Ta2Mo2WCrN6 (Cm)

This crystal was built from Ta2Mo3CrN6 (C2/m; itself made from MoN by substitution) by replacing 33.3% of the Mo by W in an ordered pattern.

We optimised the atoms and lattice with plane-wave r2SCAN in VASP, keeping the symmetry. For comparison we relaxed it with PBEsol (VASP) and the machine-learned potential PET-OMat-S.

Computing times, on virtual CPUs of a shared Intel Xeon server
Method | k-points | One run
r2SCAN (VASP) | 10×5×10 | 4.1 min on 8 CPUs
PBEsol (VASP) | 10×5×10 | 2.8 min on 8 CPUs
MS-B86bl (VASP) | 10×5×10 | 8.6 min on 4 CPUs
rSCAN (VASP) | 10×5×10 | 7.6 min on 6 CPUs
PET-OMat-S | n/a | under 1 s on 1 CPU
One run is the wall time to compute the 12-atom cell from scratch, at fixed geometry with those k-points, plus any analysis of its bands, orbitals and charges, which differs between methods.

The properties listed below are for a state with no moment on Cr. The density of states is a broadened average over interpolated bands, and can be 20% or more from the value at the Fermi level itself. The k-mesh alone can make changes of about 3% in the density of states, so its trend here is hardly resolved.

data_Ta2Mo2WCrN6
_symmetry_space_group_name_H-M 'Cm'
_symmetry_Int_Tables_number 8
_cell_length_a 14.782
_cell_length_b 2.866
_cell_length_c 5.681
_cell_angle_alpha 90
_cell_angle_beta 90.09
_cell_angle_gamma 90
loop_
_atom_site_label
_atom_site_fract_x
_atom_site_fract_y
_atom_site_fract_z
N1 0.1115 0 0.2496
N2 0.553 0 0.7451
N3 0.4478 0 0.2593
N4 0.8891 0 0.7466
N5 0.7765 0 0.258
N6 0.2218 0 0.7431
Cr1 0.9998 0 0.4997
W1 0.6662 0 0.0006
Mo1 0.9996 0 0
Mo2 0.3348 0 0.9987
Ta1 0.6591 0 0.5015
Ta2 0.3408 0 0.4979

Method | Formation energy (eV/atom) | Volume per atom (Å³) | Bulk modulus (GPa) | Density of states within 0.4 eV of E_F (states/eV per atom)
r2SCAN | −0.659 | 10.03 | n/a | 0.39
PBEsol | −0.773 | 9.83 | n/a | 0.42
PET-OMat-S | −0.613 | 10.07 | 335 | n/a

It has no band gap in r2SCAN.

At 0 K, PET-OMat-S finds it unstable, with imaginary vibration in a supercell of 24 atoms (down to 113i cm⁻¹).